Relaxed structures: MoCr4Al

In MoCr4Al, every Al atom was replaced by Mg, Zn, Ga or In. Each began in the structure of MoCr4Al, and the atoms and the lattice relaxed within its symmetry.

MoCr4Al (F-43m), relaxed in optPBE-vdW (VASP):
{"group": "F-43m", "cell": {"a": 6.769}, "sites": [["Al", "4d", 0.25, 0.25, 0.75], ["Cr", "16e", 0.1248, 0.1248, 0.3752], ["Mo", "4a", 0, 0, 0]]}

MoCr4Al (F-43m), relaxed in LDA (GPAW):
{"group": "F-43m", "cell": {"a": 6.632}, "sites": [["Al", "4c", 0.25, 0.25, 0.25], ["Cr", "16e", 0.1247, 0.1247, 0.6247], ["Mo", "4a", 0, 0, 0]]}

MoCr4Al (F-43m), relaxed in r2SCAN+rVV10 (our DFT code):
{"group": "F-43m", "cell": {"a": 6.709}, "sites": [["Al", "4d", 0.25, 0.25, 0.75], ["Cr", "16e", 0.1248, 0.1248, 0.3752], ["Mo", "4a", 0, 0, 0]]}

MoCr4Al (F-43m), relaxed in HSEsol (our DFT code):
{"group": "F-43m", "cell": {"a": 6.634}, "sites": [["Al", "4c", 0.25, 0.25, 0.25], ["Cr", "16e", 0.1249, 0.1249, 0.6249], ["Mo", "4a", 0, 0, 0]]}

MoCr4Mg (F-43m), relaxed in PBEsol (our DFT code):
{"group": "F-43m", "cell": {"a": 6.763}, "sites": [["Cr", "16e", 0.1244, 0.1244, 0.3756], ["Mg", "4d", 0.25, 0.25, 0.75], ["Mo", "4a", 0, 0, 0]]}

MoCr4Mg (F-43m), relaxed in optPBE-vdW (VASP):
{"group": "F-43m", "cell": {"a": 6.842}, "sites": [["Cr", "16e", 0.1244, 0.1244, 0.3756], ["Mg", "4d", 0.25, 0.25, 0.75], ["Mo", "4a", 0, 0, 0]]}

MoCr4Mg (F-43m), relaxed in LDA (GPAW):
{"group": "F-43m", "cell": {"a": 6.697}, "sites": [["Cr", "16e", 0.1245, 0.1245, 0.6245], ["Mg", "4c", 0.25, 0.25, 0.25], ["Mo", "4a", 0, 0, 0]]}

MoCr4Mg (F-43m), relaxed in r2SCAN+rVV10 (our DFT code):
{"group": "F-43m", "cell": {"a": 6.783}, "sites": [["Cr", "16e", 0.1242, 0.1242, 0.6242], ["Mg", "4c", 0.25, 0.25, 0.25], ["Mo", "4a", 0, 0, 0]]}

MoCr4Mg (F-43m), relaxed in HSE06 (our DFT code):
{"group": "F-43m", "cell": {"a": 6.752}, "sites": [["Cr", "16e", 0.1237, 0.1237, 0.3763], ["Mg", "4d", 0.25, 0.25, 0.75], ["Mo", "4a", 0, 0, 0]]}

MoCr4Zn (F-43m), relaxed in PBEsol (our DFT code):
{"group": "F-43m", "cell": {"a": 6.671}, "sites": [["Cr", "16e", 0.1239, 0.1239, 0.3761], ["Mo", "4a", 0, 0, 0], ["Zn", "4d", 0.25, 0.25, 0.75]]}

MoCr4Zn (F-43m), relaxed in optPBE-vdW (VASP):
{"group": "F-43m", "cell": {"a": 6.762}, "sites": [["Cr", "16e", 0.1239, 0.1239, 0.3761], ["Mo", "4a", 0, 0, 0], ["Zn", "4d", 0.25, 0.25, 0.75]]}

MoCr4Zn (F-43m), relaxed in LDA (GPAW):
{"group": "F-43m", "cell": {"a": 6.607}, "sites": [["Cr", "16e", 0.1239, 0.1239, 0.6239], ["Mo", "4a", 0, 0, 0], ["Zn", "4c", 0.25, 0.25, 0.25]]}

MoCr4Zn (F-43m), relaxed in r2SCAN+rVV10 (our DFT code):
{"group": "F-43m", "cell": {"a": 6.688}, "sites": [["Cr", "16e", 0.1237, 0.1237, 0.6237], ["Mo", "4a", 0, 0, 0], ["Zn", "4c", 0.25, 0.25, 0.25]]}

MoCr4Zn (F-43m), relaxed in HSE06 (our DFT code):
{"group": "F-43m", "cell": {"a": 6.672}, "sites": [["Cr", "16e", 0.1233, 0.1233, 0.3767], ["Mo", "4a", 0, 0, 0], ["Zn", "4d", 0.25, 0.25, 0.75]]}

MoCr4Ga (F-43m), relaxed in PBEsol (our DFT code):
{"group": "F-43m", "cell": {"a": 6.682}, "sites": [["Cr", "16e", 0.1246, 0.1246, 0.3754], ["Ga", "4d", 0.25, 0.25, 0.75], ["Mo", "4a", 0, 0, 0]]}

MoCr4Ga (F-43m), relaxed in optPBE-vdW (VASP):
{"group": "F-43m", "cell": {"a": 6.769}, "sites": [["Cr", "16e", 0.1247, 0.1247, 0.3753], ["Ga", "4d", 0.25, 0.25, 0.75], ["Mo", "4a", 0, 0, 0]]}

MoCr4Ga (F-43m), relaxed in LDA (GPAW):
{"group": "F-43m", "cell": {"a": 6.624}, "sites": [["Cr", "16e", 0.1245, 0.1245, 0.3755], ["Ga", "4d", 0.25, 0.25, 0.75], ["Mo", "4a", 0, 0, 0]]}

MoCr4Ga (F-43m), relaxed in r2SCAN+rVV10 (our DFT code):
{"group": "F-43m", "cell": {"a": 6.699}, "sites": [["Cr", "16e", 0.1247, 0.1247, 0.6247], ["Ga", "4c", 0.25, 0.25, 0.25], ["Mo", "4a", 0, 0, 0]]}

MoCr4Ga (F-43m), relaxed in HSE06 (our DFT code):
{"group": "F-43m", "cell": {"a": 6.678}, "sites": [["Cr", "16e", 0.1251, 0.1251, 0.6251], ["Ga", "4c", 0.25, 0.25, 0.25], ["Mo", "4a", 0, 0, 0]]}

MoCr4In (F-43m), relaxed in PBEsol (our DFT code):
{"group": "F-43m", "cell": {"a": 6.814}, "sites": [["Cr", "16e", 0.1251, 0.1251, 0.6251], ["In", "4c", 0.25, 0.25, 0.25], ["Mo", "4a", 0, 0, 0]]}

MoCr4In (F-43m), relaxed in optPBE-vdW (VASP):
{"group": "F-43m", "cell": {"a": 6.904}, "sites": [["Cr", "16e", 0.1253, 0.1253, 0.3747], ["In", "4d", 0.25, 0.25, 0.75], ["Mo", "4a", 0, 0, 0]]}

MoCr4In (F-43m), relaxed in LDA (GPAW):
{"group": "F-43m", "cell": {"a": 6.748}, "sites": [["Cr", "16e", 0.125, 0.125, 0.375], ["In", "4d", 0.25, 0.25, 0.75], ["Mo", "4a", 0, 0, 0]]}

MoCr4In (F-43m), relaxed in r2SCAN+rVV10 (our DFT code):
{"group": "F-43m", "cell": {"a": 6.835}, "sites": [["Cr", "16e", 0.1254, 0.1254, 0.6254], ["In", "4c", 0.25, 0.25, 0.25], ["Mo", "4a", 0, 0, 0]]}

MoCr4In (F-43m), relaxed in HSEsol (our DFT code):
{"group": "F-43m", "cell": {"a": 6.757}, "sites": [["Cr", "16e", 0.126, 0.126, 0.374], ["In", "4d", 0.25, 0.25, 0.75], ["Mo", "4a", 0, 0, 0]]}

MoCr4In (F-43m), relaxed in HSE06 (our DFT code):
{"group": "F-43m", "cell": {"a": 6.811}, "sites": [["Cr", "16e", 0.1263, 0.1263, 0.6263], ["In", "4c", 0.25, 0.25, 0.25], ["Mo", "4a", 0, 0, 0]]}

MoCr4In (F-43m), held on the lattice of MoCr4Al, relaxed in r2SCAN (our DFT code):
{"group": "F-43m", "cell": {"a": 6.723}, "sites": [["Cr", "16e", 0.1253, 0.1253, 0.3747], ["In", "4d", 0.25, 0.25, 0.75], ["Mo", "4a", 0, 0, 0]]}

MoCr4In (F-43m), held on the lattice of MoCr4Al, relaxed in PBEsol (our DFT code):
{"group": "F-43m", "cell": {"a": 6.691}, "sites": [["Cr", "16e", 0.1251, 0.1251, 0.6251], ["In", "4c", 0.25, 0.25, 0.25], ["Mo", "4a", 0, 0, 0]]}

MoCr4In (F-43m), held on the lattice of MoCr4Al, relaxed in optPBE-vdW (VASP):
{"group": "F-43m", "cell": {"a": 6.769}, "sites": [["Cr", "16e", 0.1252, 0.1252, 0.6252], ["In", "4c", 0.25, 0.25, 0.25], ["Mo", "4a", 0, 0, 0]]}

MoCr4In (F-43m), held on the lattice of MoCr4Al, relaxed in LDA (GPAW):
{"group": "F-43m", "cell": {"a": 6.632}, "sites": [["Cr", "16e", 0.125, 0.125, 0.625], ["In", "4c", 0.25, 0.25, 0.25], ["Mo", "4a", 0, 0, 0]]}

MoCr4In (F-43m), held on the lattice of MoCr4Al, relaxed in r2SCAN+rVV10 (our DFT code):
{"group": "F-43m", "cell": {"a": 6.709}, "sites": [["Cr", "16e", 0.1253, 0.1253, 0.3747], ["In", "4d", 0.25, 0.25, 0.75], ["Mo", "4a", 0, 0, 0]]}

MoCr4In (F-43m), held on the lattice of MoCr4Al, relaxed in HSE06 (our DFT code):
{"group": "F-43m", "cell": {"a": 6.681}, "sites": [["Cr", "16e", 0.1259, 0.1259, 0.6259], ["In", "4c", 0.25, 0.25, 0.25], ["Mo", "4a", 0, 0, 0]]}
